Crystal record: Ta3N2 (R-3c)

This crystal was derived from Nb3N2 (R-3c) by replacing Nb by Ta.

How was it computed?
We optimised the atoms and lattice with plane-wave r2SCAN in our DFT code, keeping the symmetry. For comparison we relaxed it with the hybrid HSE06 (our DFT code).

Computing times, on virtual CPUs of a shared AMD EPYC server
Method | k-points | One run
r2SCAN (our DFT code) | 7×7×7 | 35 s on 1 CPU
rSCAN (VASP) | 7×7×7 | not given
HSE06 (our DFT code) | 7×7×7 | 86 s on 6 CPUs
HISS+SOC (our DFT code) | 7×7×7 | 4.7 min on 16 CPUs
One run is the wall time to compute the 10-atom cell from scratch, at fixed geometry with those k-points, plus any analysis of its bands, orbitals and charges, which differs between methods.

The resistivity is only the part that phonons cause in a perfect, ordered crystal, by the Boltzmann equation with harmonic phonons and no thermal expansion. In tests, half of 74 compounds measured 1.1 to 2 times r2SCAN's value, or 1.2 to 2.1 times PBEsol's, in part from their defects. A quarter measured more, carbides often several times as much, and a few about a third less than was computed. Spin-orbit coupling is left out, and can matter with Ta: in tests with Ta, W, Re, Ir and Pt, leaving it out put the resistivity 4 to 36% low. With a mean free path under about 3 nm a real metal's resistivity begins to saturate. That is left out, and may be why PBEsol puts titanium's and vanadium's about 25% high. Vanadium's is 60% high in r2SCAN, which makes its coupling too strong. The mean over directions is the inverse of the mean conductivity, and is near a polycrystal's value. HSE06 tends to make a metal's bands too wide and its moments too large, so a GGA is often nearer to measurement.

Where are the atoms?
The crystal is trigonal (R-3c). Its primitive cell in extended XYZ format, in Å:
10
Lattice="2.6175 1.5112 5.1694 -2.6175 1.5112 5.1694 0 -3.0224 5.1694" pbc="T T T"
N 0 0 10.258
N 0 0 5.25
N 0 0 13.004
N 0 0 2.504
Ta -0.894 -1.511 6.462
Ta 0.894 1.511 9.046
Ta 1.756 -0.018 6.462
Ta -1.756 0.018 9.046
Ta -0.862 1.53 6.462
Ta 0.862 -1.53 9.046

What does the calculation predict?
Property | r2SCAN | HSE06
Formation energy (eV/atom) | −1.059 | −1.045
Volume per atom (Å³) | 12.27 | 12.17
Resistivity from phonons at 300 K (mean over directions), in μΩ cm | 46.9 | n/a

It has no band gap in r2SCAN, and the states at the Fermi level are mainly Ta d. It has none in HSE06 or HISS+SOC either. Local-orbital LDA in the program SIESTA disagrees on the formation energy, giving −1.466 eV/atom.

What is known of its stability?
At 0 K, r2SCAN finds no imaginary vibration in a supercell of 80 atoms.